Relaxed structures: Hf2ZrTiS8

Biaxial strain was applied to Hf2ZrTiS8 in the (001) plane. Positive strain is tensile. Indices refer to the conventional cell of the ordered crystal (P2/m). The atoms and the rest of the lattice relaxed, so that the only stress is the imposed one.

Hf2ZrTiS8 (P2/m), -1% biaxial strain in the (001) plane, relaxed in PBE+D3(BJ) (VASP):
{"group": "P2/m", "cell": {"a": 6.093, "b": 3.52, "c": 11.418, "beta": 90.05}, "sites": [["Hf", "1e", 0.5, 0.5, 0], ["Hf", "1h", 0.5, 0.5, 0.5], ["S", "2m", 0.3228, 0, 0.1264], ["S", "2m", 0.3361, 0, 0.6314], ["S", "2n", 0.156, 0.5, 0.8767], ["S", "2n", 0.1688, 0.5, 0.3683], ["Ti", "1a", 0, 0, 0], ["Zr", "1c", 0, 0, 0.5]]}

Hf2ZrTiS8 (P2/m), -2% biaxial strain in the (001) plane, relaxed in PBE+D3(BJ) (VASP):
{"group": "P2/m", "cell": {"a": 6.031, "b": 3.484, "c": 11.455, "beta": 90.05}, "sites": [["Hf", "1e", 0.5, 0.5, 0], ["Hf", "1h", 0.5, 0.5, 0.5], ["S", "2m", 0.3227, 0, 0.1274], ["S", "2m", 0.336, 0, 0.6323], ["S", "2n", 0.156, 0.5, 0.8758], ["S", "2n", 0.1688, 0.5, 0.3673], ["Ti", "1a", 0, 0, 0], ["Zr", "1c", 0, 0, 0.5]]}

Hf2ZrTiS8 (P2/m), -3% biaxial strain in the (001) plane, relaxed in PBE+D3(BJ) (VASP):
{"group": "P2/m", "cell": {"a": 5.97, "b": 3.449, "c": 11.489, "beta": 90.05}, "sites": [["Hf", "1e", 0.5, 0.5, 0], ["Hf", "1h", 0.5, 0.5, 0.5], ["S", "2m", 0.3227, 0, 0.1283], ["S", "2m", 0.336, 0, 0.6333], ["S", "2n", 0.1559, 0.5, 0.8749], ["S", "2n", 0.1687, 0.5, 0.3663], ["Ti", "1a", 0, 0, 0], ["Zr", "1c", 0, 0, 0.5]]}

Hf2ZrTiS8 (P2/m), -3% biaxial strain in the (001) plane, other dimensions held, relaxed in PBE+D3(BJ) (VASP):
{"group": "P2/m", "cell": {"a": 5.97, "b": 3.449, "c": 11.377, "beta": 90.05}, "sites": [["Hf", "1e", 0.5, 0.5, 0], ["Hf", "1h", 0.5, 0.5, 0.5], ["S", "2m", 0.3226, 0, 0.1294], ["S", "2m", 0.336, 0, 0.6344], ["S", "2n", 0.1559, 0.5, 0.8738], ["S", "2n", 0.1687, 0.5, 0.3652], ["Ti", "1a", 0, 0, 0], ["Zr", "1c", 0, 0, 0.5]]}
